Relaxed structures: W2MoC3

In W2MoC3, every Mo atom was replaced by Ti or V. Each began in the structure of W2MoC3, and the atoms and the lattice relaxed within its symmetry.

W2MoC3 (Cm), relaxed in r2SCAN (our DFT code):
{"group": "Cm", "cell": {"a": 7.581, "b": 2.912, "c": 5.784, "beta": 102.41}, "sites": [["C", "2a", 0.0553, 0, 0.3897], ["C", "2a", 0.2225, 0.5, 0.0559], ["C", "2a", 0.3889, 0, 0.7212], ["Mo", "2a", 0.0004, 0, 0.9993], ["W", "2a", 0.1665, 0.5, 0.6677], ["W", "2a", 0.3331, 0, 0.3329]]}

W2MoC3 (Cm), relaxed in PBEsol (our DFT code):
{"group": "Cm", "cell": {"a": 7.549, "b": 2.896, "c": 5.755, "beta": 102.32}, "sites": [["C", "2a", 0.0553, 0, 0.3894], ["C", "2a", 0.2223, 0.5, 0.0557], ["C", "2a", 0.389, 0, 0.7216], ["Mo", "2a", 0.0003, 0, 0.9994], ["W", "2a", 0.1665, 0.5, 0.6678], ["W", "2a", 0.3332, 0, 0.3327]]}

W2MoC3 (Cm), relaxed in optPBE-vdW (VASP):
{"group": "Cm", "cell": {"a": 7.638, "b": 2.932, "c": 5.825, "beta": 102.36}, "sites": [["C", "2a", 0.0553, 0, 0.3895], ["C", "2a", 0.2224, 0.5, 0.0558], ["C", "2a", 0.389, 0, 0.7215], ["Mo", "2a", 0.0004, 0, 0.9994], ["W", "2a", 0.1665, 0.5, 0.6679], ["W", "2a", 0.3331, 0, 0.3327]]}

W2MoC3 (Cm), relaxed in r2SCAN+SOC (our DFT code):
{"group": "Cm", "cell": {"a": 7.579, "b": 2.911, "c": 5.781, "beta": 102.4}, "sites": [["C", "2a", 0.0553, 0, 0.3896], ["C", "2a", 0.2225, 0.5, 0.0559], ["C", "2a", 0.3889, 0, 0.7213], ["Mo", "2a", 0.0004, 0, 0.9993], ["W", "2a", 0.1665, 0.5, 0.6676], ["W", "2a", 0.3331, 0, 0.3329]]}

W2MoC3 (Cm), relaxed in HSE06 (our DFT code):
{"group": "Cm", "cell": {"a": 7.545, "b": 2.896, "c": 5.754, "beta": 102.35}, "sites": [["C", "2a", 0.0552, 0, 0.3891], ["C", "2a", 0.2222, 0.5, 0.0555], ["C", "2a", 0.3893, 0, 0.722], ["Mo", "2a", 0.0003, 0, 0.9994], ["W", "2a", 0.1665, 0.5, 0.6679], ["W", "2a", 0.3331, 0, 0.3328]]}

W2TiC3 (Cm), relaxed in r2SCAN (our DFT code):
{"group": "Cm", "cell": {"a": 7.546, "b": 2.929, "c": 5.859, "beta": 103.48}, "sites": [["C", "2a", 0.0532, 0, 0.3905], ["C", "2a", 0.2266, 0.5, 0.0617], ["C", "2a", 0.3856, 0, 0.7141], ["Ti", "2a", 0.0042, 0, 0.9949], ["W", "2a", 0.1689, 0.5, 0.668], ["W", "2a", 0.3283, 0, 0.3374]]}

W2TiC3 (Cm), relaxed in PBEsol (our DFT code):
{"group": "Cm", "cell": {"a": 7.52, "b": 2.91, "c": 5.812, "beta": 103.21}, "sites": [["C", "2a", 0.0543, 0, 0.391], ["C", "2a", 0.2259, 0.5, 0.0606], ["C", "2a", 0.3855, 0, 0.7143], ["Ti", "2a", 0.0028, 0, 0.9969], ["W", "2a", 0.1686, 0.5, 0.6691], ["W", "2a", 0.3296, 0, 0.3349]]}

W2TiC3 (Cm), relaxed in r2SCAN+SOC (our DFT code):
{"group": "Cm", "cell": {"a": 7.543, "b": 2.929, "c": 5.857, "beta": 103.49}, "sites": [["C", "2a", 0.0529, 0, 0.3904], ["C", "2a", 0.2268, 0.5, 0.0616], ["C", "2a", 0.3858, 0, 0.7145], ["Ti", "2a", 0.004, 0, 0.9949], ["W", "2a", 0.169, 0.5, 0.6677], ["W", "2a", 0.3281, 0, 0.3377]]}

W2VC3 (Cm), relaxed in PBEsol (our DFT code):
{"group": "Cm", "cell": {"a": 7.446, "b": 2.876, "c": 5.68, "beta": 102.64}, "sites": [["C", "2a", 0.0555, 0, 0.3861], ["C", "2a", 0.2206, 0.5, 0.0552], ["C", "2a", 0.3901, 0, 0.7258], ["V", "2a", 0.0002, 0, 0.9992], ["W", "2a", 0.1684, 0.5, 0.6716], ["W", "2a", 0.3318, 0, 0.3288]]}

W2VC3 (Cm), relaxed in optPBE-vdW (VASP):
{"group": "Cm", "cell": {"a": 7.535, "b": 2.913, "c": 5.753, "beta": 102.73}, "sites": [["C", "2a", 0.0554, 0, 0.3863], ["C", "2a", 0.2209, 0.5, 0.0553], ["C", "2a", 0.3899, 0, 0.7254], ["V", "2a", 0.0003, 0, 0.999], ["W", "2a", 0.1685, 0.5, 0.6719], ["W", "2a", 0.3316, 0, 0.3288]]}

W2VC3 (Cm), relaxed in r2SCAN+SOC (our DFT code):
{"group": "Cm", "cell": {"a": 7.475, "b": 2.891, "c": 5.709, "beta": 102.87}, "sites": [["C", "2a", 0.0552, 0, 0.3863], ["C", "2a", 0.221, 0.5, 0.0554], ["C", "2a", 0.39, 0, 0.7253], ["V", "2a", 0.0005, 0, 0.9989], ["W", "2a", 0.1685, 0.5, 0.6715], ["W", "2a", 0.3314, 0, 0.3293]]}

W2VC3 (Cm), relaxed in HSE06 (our DFT code):
{"group": "Cm", "cell": {"a": 7.44, "b": 2.878, "c": 5.678, "beta": 102.77}, "sites": [["C", "2a", 0.0553, 0, 0.3855], ["C", "2a", 0.2203, 0.5, 0.0555], ["C", "2a", 0.3902, 0, 0.7263], ["V", "2a", 0.0007, 0, 0.9984], ["W", "2a", 0.1685, 0.5, 0.6718], ["W", "2a", 0.3317, 0, 0.3291]]}
